Crystal record: V4ZnC3 (P63/mmc)

This crystal was modelled from V4InC3 (P63/mmc; itself made from Nb4AlC3 by substitution) by replacing In by Zn.

PBE: plane-wave DFT (GPAW), gave the structure
MACE-MPA-0: machine-learned potential, relaxed for itself
PBEsol: plane-wave DFT (VASP), relaxed for itself

Computing times, on virtual CPUs of a shared server
Method | k-points | One run
PBE (GPAW) | 12×12×1 | 2.1 min on 6 CPUs
PBEsol (VASP) | 12×12×1 | not given
TPSS (VASP) | 12×12×1 | not given
MACE-MPA-0 | n/a | under 1 s on 1 CPU
One run is the wall time to compute the 16-atom cell from scratch, at fixed geometry with those k-points, plus any analysis of its bands, orbitals and charges, which differs between methods.

The density of states is a broadened average over interpolated bands, and can be 20% or more from the value at the Fermi level itself. The formation energy's elemental references include diamond-cubic C.

The crystal is hexagonal (P63/mmc). Its primitive cell in extended XYZ format, in Å:
16
Lattice="-1.4646 -2.5368 0 2.9292 0 0 0 0 22.7733" pbc="T T T"
C 1.465 -0.846 20.303
C 0 -1.691 8.916
C 0 -1.691 2.47
C 0 0 11.387
C 1.465 -0.846 13.857
C 0 0 0
V 0 0 19.254
V 0 0 7.867
V 0 0 3.519
V 0 0 14.906
V 0 -1.691 21.535
V 1.465 -0.846 10.148
V 1.465 -0.846 1.238
V 0 -1.691 12.625
Zn 1.465 -0.846 5.693
Zn 0 -1.691 17.08

At 0 K, MACE-MPA-0 finds no imaginary vibration in a supercell of 64 atoms.

Formation energy (eV/atom): PBE gives −0.459, MACE-MPA-0 gives −0.472, PBEsol gives −0.511
Volume per atom (Å³): PBE gives 10.58, MACE-MPA-0 gives 10.53, PBEsol gives 10.17
Bulk modulus (GPa): MACE-MPA-0 gives 239
Density of states within 0.4 eV of E_F (states/eV per atom): PBE gives 0.53, PBEsol gives 0.50

It has no band gap in PBE, and the states at the Fermi level are mainly V d.